Computed properties of Nb3VWC5 (R3m)

This crystal was built from Ti3VWC5 (R3m; itself made from WTi4C5 by substitution) by replacing Ti by Nb.

How was it computed?
Structure relaxed by r2SCAN in the program VASP. Relaxed separately: the machine-learned potential PET-OMat-S.

Computing times, on virtual CPUs of a shared AMD EPYC server
Method | k-points | One run
r2SCAN (VASP) | 11×11×11 | 3.8 min on 8 CPUs
PET-OMat-S | n/a | under 1 s on 1 CPU
One run is the wall time to compute the 10-atom cell from scratch, at fixed geometry with those k-points, plus any analysis of its bands, orbitals and charges, which differs between methods.

The formation energy's elemental references include diamond-cubic C. The density of states is a broadened average over interpolated bands, and can be 20% or more from the value at the Fermi level itself.

Where are the atoms?
The crystal is trigonal (R3m). Its primitive cell in POSCAR format:
Nb3VWC5
1.0
1.5575 2.6977 0
-1.5575 2.6977 0
0 -1.7985 12.6475
C Nb V W
5 3 1 1
Direct
0.3976 0.3976 0.1928
0.6011 0.6011 0.8032
0.0032 0.0032 0.0097
0.7998 0.7998 0.3993
0.1983 0.1983 0.595
0.9 0.9 0.7
0.3025 0.3025 0.9074
0.0979 0.0979 0.2936
0.7004 0.7004 0.1011
0.4993 0.4993 0.498

What does the calculation predict?
Formation energy (eV/atom): r2SCAN gives −0.475, PET-OMat-S gives −0.342
Volume per atom (Å³): r2SCAN gives 10.63, PET-OMat-S gives 10.78
Bulk modulus (GPa): PET-OMat-S gives 296
Density of states at E_F (states/eV per atom): r2SCAN gives 0.45

It has no band gap in r2SCAN, and the states at the Fermi level are mainly Nb d and V d.

What is known of its stability?
At 0 K, PET-OMat-S finds it unstable, with imaginary vibration in a supercell of 40 atoms (down to 86i cm⁻¹).